Relaxed structures: NaNb3O8

In NaNb3O8, one Nb atom in 6 (8-fold site) was replaced by Ti or W. All runs used one cell of 24 atoms, in which the atoms and the lattice relaxed.

NaNb3O8 (Ibam), relaxed in r2SCAN:
{"group": "Ibam", "cell": {"a": 7.344, "b": 10.274, "c": 7.091}, "sites": [["Na", "4a", 0, 0, 0.25], ["Nb", "4b", 0, 0.5, 0.25], ["Nb", "8j", 0.2469, 0.2372, 0.5], ["O", "8j", 0.0179, 0.1655, 0.5], ["O", "8j", 0.1042, 0.4213, 0], ["O", "16k", 0.199, 0.3618, 0.3005]]}

NaNb3O8 (Ibam), relaxed in PBEsol:
{"group": "Ibam", "cell": {"a": 7.295, "b": 10.319, "c": 7.035}, "sites": [["Na", "4a", 0, 0, 0.25], ["Nb", "4b", 0, 0.5, 0.25], ["Nb", "8j", 0.2496, 0.2639, 0], ["O", "8j", 0.0145, 0.1689, 0.5], ["O", "8j", 0.109, 0.4256, 0], ["O", "16k", 0.1972, 0.36, 0.2986]]}

Ti substituting for Nb (8-fold site) in NaNb3O8 (Ibam), 1 in 6, spin-polarized, relaxed in r2SCAN:
{"group": "I222", "cell": {"a": 7.003, "b": 7.347, "c": 10.28}, "sites": [["Na", "2a", 0, 0, 0], ["Na", "2b", 0, 0.5, 0.5], ["Nb", "2c", 0, 0, 0.5], ["Nb", "8k", 0.2463, 0.2533, 0.2654], ["O", "8k", 0.0499, 0.3025, 0.1374], ["O", "8k", 0.0501, 0.2, 0.638], ["O", "8k", 0.2492, 0.1054, 0.4221], ["O", "8k", 0.2495, 0.0164, 0.8345], ["Ti", "2d", 0, 0.5, 0]]}

Ti substituting for Nb (8-fold site) in NaNb3O8 (Ibam), 1 in 6, spin-polarized, relaxed in PBEsol:
{"group": "I222", "cell": {"a": 6.928, "b": 7.276, "c": 10.369}, "sites": [["Na", "2a", 0, 0, 0], ["Na", "2b", 0, 0.5, 0.5], ["Nb", "2c", 0, 0, 0.5], ["Nb", "8k", 0.2469, 0.248, 0.267], ["O", "8k", 0.0474, 0.3052, 0.1405], ["O", "8k", 0.0475, 0.1968, 0.6403], ["O", "8k", 0.2493, 0.012, 0.8297], ["O", "8k", 0.2498, 0.3869, 0.9286], ["Ti", "2d", 0, 0.5, 0]]}

W substituting for Nb (8-fold site) in NaNb3O8 (Ibam), 1 in 6, spin-polarized, relaxed in r2SCAN:
{"group": "I222", "cell": {"a": 7.028, "b": 7.334, "c": 10.297}, "sites": [["Na", "2a", 0, 0, 0], ["Na", "2b", 0, 0.5, 0.5], ["Nb", "2c", 0, 0, 0.5], ["Nb", "8k", 0.2487, 0.2485, 0.7626], ["O", "8k", 0.0471, 0.1973, 0.639], ["O", "8k", 0.0524, 0.3032, 0.1381], ["O", "8k", 0.2458, 0.3946, 0.9244], ["O", "8k", 0.2491, 0.0172, 0.8334], ["W", "2d", 0, 0.5, 0]]}

W substituting for Nb (8-fold site) in NaNb3O8 (Ibam), 1 in 6, spin-polarized, relaxed in PBEsol:
{"group": "I222", "cell": {"a": 6.995, "b": 7.253, "c": 10.332}, "sites": [["Na", "2a", 0, 0, 0], ["Na", "2b", 0, 0.5, 0.5], ["Nb", "2c", 0, 0, 0.5], ["Nb", "8k", 0.2478, 0.2565, 0.7621], ["O", "8k", 0.0449, 0.1958, 0.6412], ["O", "8k", 0.0508, 0.3089, 0.1394], ["O", "8k", 0.246, 0.3879, 0.9296], ["O", "8k", 0.2473, 0.0134, 0.8293], ["W", "2d", 0, 0.5, 0]]}
